Crystal record: ScGaPAs (R3m)

This crystal was built from InGaPAs (R3m; itself made from Ga2PAs by substitution) by replacing In by Sc.

Method
We optimised the atoms and lattice with plane-wave PBEsol in VASP, keeping the symmetry. We then ran G0W0@PBEsol (VASP) on the result.

Computing times, on virtual CPUs of a shared Intel Xeon server
Method | k-points | One run
PBEsol (VASP) | 9×9×9 | 59 s on 1 CPU
r2SCAN+rVV10 (VASP) | 9×9×9 | 5.1 min on 1 CPU
PBEsol0 (VASP) | 5×5×5 | 3.4 min on 6 CPUs
G0W0@PBEsol (VASP) | 4×4×4 | 13 min on 12 CPUs
One run is the wall time to compute the 4-atom cell from scratch, at fixed geometry with those k-points, plus any analysis of its bands, orbitals and charges, which differs between methods.

The G0W0@PBEsol gap is rough, as its k-mesh is coarse. The formation energy's elemental references include orthorhombic P. The thermal expansion is from quasi-harmonic theory to first order, for the perfect crystal. Against 85 measured crystals, PBEsol's mean coefficient was typically 8% off in insulators and 12% in metals, mostly too low, and one time in ten a quarter off or more. The phonons were computed in supercells, with k-meshes of their own. The learned potential's expansion is only a rough guide: typically 10% off PBEsol's, and at times a third or more.

Structure
data_ScGaPAs
_symmetry_space_group_name_H-M 'R3m'
_symmetry_Int_Tables_number 160
_cell_length_a 4.038
_cell_length_b 4.038
_cell_length_c 20.506
_cell_angle_alpha 90
_cell_angle_beta 90
_cell_angle_gamma 120
loop_
_atom_site_label
_atom_site_fract_x
_atom_site_fract_y
_atom_site_fract_z
P1 0 0 0.6192
Ga1 0 0 0.5034
As1 0 0 0.1288
Sc1 0 0 0.9986

Properties
Property | PBEsol | G0W0@PBEsol
Band gap (eV) | 0.69 | 1.39
Formation energy (eV/atom) | −0.553 | n/a
Volume per atom (Å³) | 24.13 | n/a
Mean linear thermal expansion coefficient at 300 K (10⁻⁶/K) | 1.39 | n/a

In PBEsol the gap is indirect; the valence edge is mainly As p. The machine-learned potential PET-OMAD-S disagrees on the mean linear thermal expansion coefficient at 300 K, giving 2.50 × 10⁻⁶/K. The hybrid PBEsol0 in the program VASP disagrees on the band gap, giving 2.02 eV.

Stability
At 0 K, PBEsol finds no imaginary vibration at the zone centre, though PBEsol in the program Quantum ESPRESSO finds almost no stiffness against one strain.